Relaxed structures: HfZr4TiN6

In HfZr4TiN6, one N atom in 24 (site 6 of 6) was replaced by C or Se. All runs used one cell of 48 atoms, in which the atoms and the lattice relaxed.

HfZr4TiN6 (P4mm), relaxed in PBEsol:
{"group": "P4mm", "cell": {"a": 3.182, "c": 13.493}, "sites": [["Hf", "1a", 0, 0, 0.4931], ["N", "1a", 0, 0, 0.0026], ["N", "1a", 0, 0, 0.3351], ["N", "1a", 0, 0, 0.6616], ["N", "1b", 0.5, 0.5, 0.1727], ["N", "1b", 0.5, 0.5, 0.4939], ["N", "1b", 0.5, 0.5, 0.834], ["Ti", "1b", 0.5, 0.5, 0.3324], ["Zr", "1a", 0, 0, 0.1742], ["Zr", "1a", 0, 0, 0.8325], ["Zr", "1b", 0.5, 0.5, 0.0028], ["Zr", "1b", 0.5, 0.5, 0.665]]}

HfZr4TiN6 (P4mm), relaxed in HSE12s:
{"group": "P4mm", "cell": {"a": 3.184, "c": 13.507}, "sites": [["Hf", "1a", 0, 0, 0.4922], ["N", "1a", 0, 0, 0.003], ["N", "1a", 0, 0, 0.3353], ["N", "1a", 0, 0, 0.6605], ["N", "1b", 0.5, 0.5, 0.1711], ["N", "1b", 0.5, 0.5, 0.4949], ["N", "1b", 0.5, 0.5, 0.8352], ["Ti", "1b", 0.5, 0.5, 0.3311], ["Zr", "1a", 0, 0, 0.1756], ["Zr", "1a", 0, 0, 0.832], ["Zr", "1b", 0.5, 0.5, 0.0024], ["Zr", "1b", 0.5, 0.5, 0.6667]]}

HfZr4TiN6 (P4mm), relaxed in HSE06:
{"group": "P4mm", "cell": {"a": 3.189, "c": 13.537}, "sites": [["Hf", "1b", 0.5, 0.5, 0.4922], ["N", "1a", 0, 0, 0.1709], ["N", "1a", 0, 0, 0.4951], ["N", "1a", 0, 0, 0.8354], ["N", "1b", 0.5, 0.5, 0.003], ["N", "1b", 0.5, 0.5, 0.3355], ["N", "1b", 0.5, 0.5, 0.6602], ["Ti", "1a", 0, 0, 0.3309], ["Zr", "1a", 0, 0, 0.0024], ["Zr", "1a", 0, 0, 0.667], ["Zr", "1b", 0.5, 0.5, 0.1758], ["Zr", "1b", 0.5, 0.5, 0.8319]]}

C substituting for N (site 6 of 6) in HfZr4TiN6 (P4mm), 1 in 24, relaxed in r2SCAN:
{"group": "I4mm", "cell": {"a": 6.415, "c": 27.226}, "sites": [["C", "2a", 0, 0, 0.6637], ["Hf", "8c", 0.2499, 0.2499, 0.0037], ["N", "2a", 0, 0, 0.0029], ["N", "2a", 0, 0, 0.1646], ["N", "2a", 0, 0, 0.3317], ["N", "2a", 0, 0, 0.5025], ["N", "2a", 0, 0, 0.8325], ["N", "4b", 0, 0.5, 0.0027], ["N", "4b", 0, 0.5, 0.1643], ["N", "4b", 0, 0.5, 0.332], ["N", "8c", 0.2492, 0.2492, 0.249], ["N", "8c", 0.2497, 0.2497, 0.0818], ["N", "8c", 0.25, 0.25, 0.9203], ["Ti", "2a", 0, 0, 0.0843], ["Ti", "2a", 0, 0, 0.585], ["Ti", "4b", 0, 0.5, 0.0843], ["Zr", "2a", 0, 0, 0.2485], ["Zr", "2a", 0, 0, 0.4165], ["Zr", "2a", 0, 0, 0.7475], ["Zr", "2a", 0, 0, 0.917], ["Zr", "4b", 0, 0.5, 0.2486], ["Zr", "4b", 0, 0.5, 0.4166], ["Zr", "8c", 0.249, 0.249, 0.6621], ["Zr", "8c", 0.2498, 0.2498, 0.8346]]}

C substituting for N (site 6 of 6) in HfZr4TiN6 (P4mm), 1 in 24, relaxed in PBEsol:
{"group": "I4mm", "cell": {"a": 6.371, "c": 27.01}, "sites": [["C", "2a", 0, 0, 0.6634], ["Hf", "8c", 0.2499, 0.2499, 0.0033], ["N", "2a", 0, 0, 0.0033], ["N", "2a", 0, 0, 0.1639], ["N", "2a", 0, 0, 0.3325], ["N", "2a", 0, 0, 0.5028], ["N", "2a", 0, 0, 0.8332], ["N", "4b", 0, 0.5, 0.003], ["N", "4b", 0, 0.5, 0.1637], ["N", "4b", 0, 0.5, 0.3327], ["N", "8c", 0.2494, 0.2494, 0.249], ["N", "8c", 0.2497, 0.2497, 0.0822], ["N", "8c", 0.2499, 0.2499, 0.4194], ["Ti", "2a", 0, 0, 0.0838], ["Ti", "2a", 0, 0, 0.5846], ["Ti", "4b", 0, 0.5, 0.0839], ["Zr", "2a", 0, 0, 0.2486], ["Zr", "2a", 0, 0, 0.4171], ["Zr", "2a", 0, 0, 0.7478], ["Zr", "2a", 0, 0, 0.9177], ["Zr", "4b", 0, 0.5, 0.2486], ["Zr", "4b", 0, 0.5, 0.4173], ["Zr", "8c", 0.2495, 0.2495, 0.6628], ["Zr", "8c", 0.2499, 0.2499, 0.834]]}

C substituting for N (site 6 of 6) in HfZr4TiN6 (P4mm), 1 in 24, relaxed in HSE12s:
{"group": "I4mm", "cell": {"a": 6.375, "c": 27.048}, "sites": [["C", "2a", 0, 0, 0.6636], ["Hf", "8c", 0.2496, 0.2496, 0.0037], ["N", "2a", 0, 0, 0.0029], ["N", "2a", 0, 0, 0.1648], ["N", "2a", 0, 0, 0.3318], ["N", "2a", 0, 0, 0.5026], ["N", "2a", 0, 0, 0.8325], ["N", "4b", 0, 0.5, 0.0026], ["N", "4b", 0, 0.5, 0.1645], ["N", "4b", 0, 0.5, 0.332], ["N", "8c", 0.2491, 0.2491, 0.2489], ["N", "8c", 0.2498, 0.2498, 0.0821], ["N", "8c", 0.2499, 0.2499, 0.42], ["Ti", "2a", 0, 0, 0.0844], ["Ti", "2a", 0, 0, 0.5854], ["Ti", "4b", 0, 0.5, 0.0845], ["Zr", "2a", 0, 0, 0.2486], ["Zr", "2a", 0, 0, 0.4164], ["Zr", "2a", 0, 0, 0.7475], ["Zr", "2a", 0, 0, 0.917], ["Zr", "4b", 0, 0.5, 0.2487], ["Zr", "4b", 0, 0.5, 0.4165], ["Zr", "8c", 0.2493, 0.2493, 0.6621], ["Zr", "8c", 0.2498, 0.2498, 0.8344]]}

C substituting for N (site 6 of 6) in HfZr4TiN6 (P4mm), 1 in 24, relaxed in HSE06:
{"group": "I4mm", "cell": {"a": 6.385, "c": 27.108}, "sites": [["C", "2a", 0, 0, 0.6638], ["Hf", "8c", 0.2497, 0.2497, 0.0037], ["N", "2a", 0, 0, 0.0028], ["N", "2a", 0, 0, 0.1651], ["N", "2a", 0, 0, 0.3316], ["N", "2a", 0, 0, 0.5024], ["N", "2a", 0, 0, 0.8322], ["N", "4b", 0, 0.5, 0.0025], ["N", "4b", 0, 0.5, 0.1647], ["N", "4b", 0, 0.5, 0.3317], ["N", "8c", 0.2492, 0.2492, 0.249], ["N", "8c", 0.2498, 0.2498, 0.082], ["N", "8c", 0.25, 0.25, 0.4202], ["Ti", "2a", 0, 0, 0.0847], ["Ti", "2a", 0, 0, 0.5854], ["Ti", "4b", 0, 0.5, 0.0848], ["Zr", "2a", 0, 0, 0.2485], ["Zr", "2a", 0, 0, 0.4162], ["Zr", "2a", 0, 0, 0.7475], ["Zr", "2a", 0, 0, 0.9167], ["Zr", "4b", 0, 0.5, 0.2487], ["Zr", "4b", 0, 0.5, 0.4162], ["Zr", "8c", 0.2493, 0.2493, 0.662], ["Zr", "8c", 0.2498, 0.2498, 0.8346]]}

Se substituting for N (site 6 of 6) in HfZr4TiN6 (P4mm), 1 in 24, relaxed in r2SCAN:
{"group": "I4mm", "cell": {"a": 6.478, "c": 27.403}, "sites": [["Hf", "8c", 0.2493, 0.2493, 0.5032], ["N", "2a", 0, 0, 0.0019], ["N", "2a", 0, 0, 0.1658], ["N", "2a", 0, 0, 0.3338], ["N", "2a", 0, 0, 0.4998], ["N", "2a", 0, 0, 0.8372], ["N", "4b", 0, 0.5, 0.002], ["N", "4b", 0, 0.5, 0.1634], ["N", "4b", 0, 0.5, 0.3335], ["N", "8c", 0.2478, 0.2478, 0.0811], ["N", "8c", 0.2492, 0.2492, 0.9198], ["N", "8c", 0.2494, 0.2494, 0.2495], ["Se", "2a", 0, 0, 0.6647], ["Ti", "2a", 0, 0, 0.0827], ["Ti", "2a", 0, 0, 0.5751], ["Ti", "4b", 0, 0.5, 0.0829], ["Zr", "2a", 0, 0, 0.2514], ["Zr", "2a", 0, 0, 0.4178], ["Zr", "2a", 0, 0, 0.7584], ["Zr", "2a", 0, 0, 0.9173], ["Zr", "4b", 0, 0.5, 0.2493], ["Zr", "4b", 0, 0.5, 0.4174], ["Zr", "8c", 0.2287, 0.2287, 0.1608], ["Zr", "8c", 0.2497, 0.2497, 0.3348]]}

Se substituting for N (site 6 of 6) in HfZr4TiN6 (P4mm), 1 in 24, relaxed in PBEsol:
{"group": "I4mm", "cell": {"a": 6.434, "c": 27.173}, "sites": [["Hf", "8c", 0.2497, 0.2497, 0.5028], ["N", "2a", 0, 0, 0.0024], ["N", "2a", 0, 0, 0.1645], ["N", "2a", 0, 0, 0.3339], ["N", "2a", 0, 0, 0.5], ["N", "2a", 0, 0, 0.837], ["N", "4b", 0, 0.5, 0.0024], ["N", "4b", 0, 0.5, 0.1634], ["N", "4b", 0, 0.5, 0.3336], ["N", "8c", 0.2481, 0.2481, 0.0816], ["N", "8c", 0.2495, 0.2495, 0.9193], ["N", "8c", 0.25, 0.25, 0.7495], ["Se", "2a", 0, 0, 0.664], ["Ti", "2a", 0, 0, 0.0824], ["Ti", "2a", 0, 0, 0.5749], ["Ti", "4b", 0, 0.5, 0.0831], ["Zr", "2a", 0, 0, 0.2506], ["Zr", "2a", 0, 0, 0.4181], ["Zr", "2a", 0, 0, 0.7578], ["Zr", "2a", 0, 0, 0.9177], ["Zr", "4b", 0, 0.5, 0.249], ["Zr", "4b", 0, 0.5, 0.4177], ["Zr", "8c", 0.2293, 0.2293, 0.162], ["Zr", "8c", 0.2495, 0.2495, 0.3345]]}

Se substituting for N (site 6 of 6) in HfZr4TiN6 (P4mm), 1 in 24, relaxed in HSE12s:
{"group": "I4mm", "cell": {"a": 6.438, "c": 27.229}, "sites": [["Hf", "8c", 0.2489, 0.2489, 0.5034], ["N", "2a", 0, 0, 0.0016], ["N", "2a", 0, 0, 0.1662], ["N", "2a", 0, 0, 0.3339], ["N", "2a", 0, 0, 0.4995], ["N", "2a", 0, 0, 0.8371], ["N", "4b", 0, 0.5, 0.0019], ["N", "4b", 0, 0.5, 0.1636], ["N", "4b", 0, 0.5, 0.3335], ["N", "8c", 0.2477, 0.2477, 0.0814], ["N", "8c", 0.249, 0.249, 0.9196], ["N", "8c", 0.2494, 0.2494, 0.2493], ["Se", "2a", 0, 0, 0.6647], ["Ti", "2a", 0, 0, 0.0832], ["Ti", "2a", 0, 0, 0.5751], ["Ti", "4b", 0, 0.5, 0.0831], ["Zr", "2a", 0, 0, 0.2515], ["Zr", "2a", 0, 0, 0.4178], ["Zr", "2a", 0, 0, 0.7583], ["Zr", "2a", 0, 0, 0.9171], ["Zr", "4b", 0, 0.5, 0.2494], ["Zr", "4b", 0, 0.5, 0.4172], ["Zr", "8c", 0.2286, 0.2286, 0.1607], ["Zr", "8c", 0.2497, 0.2497, 0.3347]]}

Se substituting for N (site 6 of 6) in HfZr4TiN6 (P4mm), 1 in 24, relaxed in HSE06:
{"group": "I4mm", "cell": {"a": 6.449, "c": 27.283}, "sites": [["Hf", "8c", 0.2488, 0.2488, 0.5034], ["N", "2a", 0, 0, 0.0016], ["N", "2a", 0, 0, 0.1662], ["N", "2a", 0, 0, 0.3339], ["N", "2a", 0, 0, 0.4995], ["N", "2a", 0, 0, 0.8371], ["N", "4b", 0, 0.5, 0.0018], ["N", "4b", 0, 0.5, 0.1636], ["N", "4b", 0, 0.5, 0.3335], ["N", "8c", 0.2477, 0.2477, 0.0814], ["N", "8c", 0.2489, 0.2489, 0.9197], ["N", "8c", 0.2495, 0.2495, 0.2493], ["Se", "2a", 0, 0, 0.6648], ["Ti", "2a", 0, 0, 0.0833], ["Ti", "2a", 0, 0, 0.5751], ["Ti", "4b", 0, 0.5, 0.0831], ["Zr", "2a", 0, 0, 0.2514], ["Zr", "2a", 0, 0, 0.4178], ["Zr", "2a", 0, 0, 0.7584], ["Zr", "2a", 0, 0, 0.9171], ["Zr", "4b", 0, 0.5, 0.2494], ["Zr", "4b", 0, 0.5, 0.4171], ["Zr", "8c", 0.2285, 0.2285, 0.1607], ["Zr", "8c", 0.2498, 0.2498, 0.3347]]}
